Relaxed structures: TiGeO4

In TiGeO4, every Ge atom was replaced by Si or Hf. Each began in the structure of TiGeO4, and the atoms and the lattice relaxed within its symmetry.

TiGeO4 (I41/a), relaxed in PBEsol+SOC (our DFT code):
{"group": "I4_1/a", "origin": 2, "cell": {"a": 4.696, "c": 10.218}, "sites": [["Ge", "4b", 0, 0.25, 0.625], ["O", "16f", 0.1935, 0.4761, 0.2929], ["Ti", "4a", 0, 0.25, 0.125]]}

TiGeO4 (I41/a), relaxed in r2SCAN+rVV10+SOC (our DFT code):
{"group": "I4_1/a", "origin": 2, "cell": {"a": 4.686, "c": 10.254}, "sites": [["Ge", "4b", 0, 0.25, 0.625], ["O", "16f", 0.1925, 0.477, 0.2942], ["Ti", "4a", 0, 0.25, 0.125]]}

TiGeO4 (I41/a), relaxed in MS1 (VASP):
{"group": "I4_1/a", "origin": 2, "cell": {"a": 4.723, "c": 10.23}, "sites": [["Ge", "4b", 0, 0.25, 0.625], ["O", "16f", 0.1871, 0.4764, 0.2934], ["Ti", "4a", 0, 0.25, 0.125]]}

TiSiO4 (I41/a), relaxed in HSE06 (our DFT code):
{"group": "I4_1/a", "origin": 2, "cell": {"a": 4.545, "c": 10.183}, "sites": [["O", "16f", 0.1783, 0.4836, 0.7989], ["Si", "4a", 0, 0.25, 0.125], ["Ti", "4b", 0, 0.25, 0.625]]}

TiSiO4 (I41/a), relaxed in PBEsol+SOC (our DFT code):
{"group": "I4_1/a", "origin": 2, "cell": {"a": 4.565, "c": 10.116}, "sites": [["O", "16f", 0.1773, 0.4829, 0.2972], ["Si", "4b", 0, 0.25, 0.625], ["Ti", "4a", 0, 0.25, 0.125]]}

TiSiO4 (I41/a), relaxed in r2SCAN+rVV10+SOC (our DFT code):
{"group": "I4_1/a", "origin": 2, "cell": {"a": 4.556, "c": 10.167}, "sites": [["O", "16f", 0.1762, 0.4836, 0.2983], ["Si", "4b", 0, 0.25, 0.625], ["Ti", "4a", 0, 0.25, 0.125]]}

TiSiO4 (I41/a), relaxed in MS1 (VASP):
{"group": "I4_1/a", "origin": 2, "cell": {"a": 4.593, "c": 10.162}, "sites": [["O", "16f", 0.1731, 0.4839, 0.2974], ["Si", "4b", 0, 0.25, 0.625], ["Ti", "4a", 0, 0.25, 0.125]]}

TiHfO4 (I41/a), unstable to distortion according to a learned potential, relaxed in HSE06 (our DFT code) (doubtful: two programs disagree under PBEsol):
{"group": "I4_1/a", "origin": 2, "cell": {"a": 4.937, "c": 10.419}, "sites": [["Hf", "4b", 0, 0.25, 0.625], ["O", "16f", 0.1843, 0.4829, 0.789], ["Ti", "4a", 0, 0.25, 0.125]]}

TiHfO4 (I41/a), unstable to distortion according to a learned potential, relaxed in r2SCAN (our DFT code) (doubtful: two programs disagree under PBEsol):
{"group": "I4_1/a", "origin": 2, "cell": {"a": 4.944, "c": 10.421}, "sites": [["Hf", "4b", 0, 0.25, 0.625], ["O", "16f", 0.1862, 0.4827, 0.7885], ["Ti", "4a", 0, 0.25, 0.125]]}

TiHfO4 (I41/a), unstable to distortion according to a learned potential, relaxed in PBEsol+SOC (our DFT code):
{"group": "I4_1/a", "origin": 2, "cell": {"a": 4.931, "c": 10.366}, "sites": [["Hf", "4b", 0, 0.25, 0.625], ["O", "16f", 0.1863, 0.4827, 0.7878], ["Ti", "4a", 0, 0.25, 0.125]]}

TiHfO4 (I41/a), unstable to distortion according to a learned potential, relaxed in r2SCAN+rVV10+SOC (our DFT code):
{"group": "I4_1/a", "origin": 2, "cell": {"a": 4.932, "c": 10.379}, "sites": [["Hf", "4b", 0, 0.25, 0.625], ["O", "16f", 0.1871, 0.4833, 0.7879], ["Ti", "4a", 0, 0.25, 0.125]]}

TiHfO4 (I41/a), unstable to distortion according to a learned potential, relaxed in MS1 (VASP):
{"group": "I4_1/a", "origin": 2, "cell": {"a": 4.943, "c": 10.417}, "sites": [["Hf", "4a", 0, 0.25, 0.125], ["O", "16f", 0.19, 0.4824, 0.2883], ["Ti", "4b", 0, 0.25, 0.625]]}

TiHfO4 (I41/a), held on the lattice of TiGeO4, relaxed in HSE06 (our DFT code):
{"group": "I4_1/a", "origin": 2, "cell": {"a": 4.675, "c": 10.297}, "sites": [["Hf", "4a", 0, 0.25, 0.125], ["O", "16f", 0.1963, 0.4908, 0.2825], ["Ti", "4b", 0, 0.25, 0.625]]}

TiHfO4 (I41/a), held on the lattice of TiGeO4, relaxed in PBEsol (VASP):
{"group": "I4_1/a", "origin": 2, "cell": {"a": 4.7, "c": 10.208}, "sites": [["Hf", "4a", 0, 0.25, 0.125], ["O", "16f", 0.1994, 0.4907, 0.281], ["Ti", "4b", 0, 0.25, 0.625]]}

TiHfO4 (I41/a), held on the lattice of TiGeO4, relaxed in r2SCAN (our DFT code):
{"group": "I4_1/a", "origin": 2, "cell": {"a": 4.692, "c": 10.321}, "sites": [["Hf", "4b", 0, 0.25, 0.625], ["O", "16f", 0.1976, 0.4904, 0.7825], ["Ti", "4a", 0, 0.25, 0.125]]}

TiHfO4 (I41/a), held on the lattice of TiGeO4, relaxed in PBEsol+SOC (our DFT code):
{"group": "I4_1/a", "origin": 2, "cell": {"a": 4.697, "c": 10.217}, "sites": [["Hf", "4a", 0, 0.25, 0.125], ["O", "16f", 0.1988, 0.4914, 0.2813], ["Ti", "4b", 0, 0.25, 0.625]]}

TiHfO4 (I41/a), held on the lattice of TiGeO4, relaxed in r2SCAN+rVV10+SOC (our DFT code):
{"group": "I4_1/a", "origin": 2, "cell": {"a": 4.686, "c": 10.254}, "sites": [["Hf", "4b", 0, 0.25, 0.625], ["O", "16f", 0.199, 0.4914, 0.7817], ["Ti", "4a", 0, 0.25, 0.125]]}

TiHfO4 (I41/a), held on the lattice of TiGeO4, relaxed in MS1 (VASP):
{"group": "I4_1/a", "origin": 2, "cell": {"a": 4.723, "c": 10.23}, "sites": [["Hf", "4b", 0, 0.25, 0.625], ["O", "16f", 0.201, 0.4906, 0.7819], ["Ti", "4a", 0, 0.25, 0.125]]}
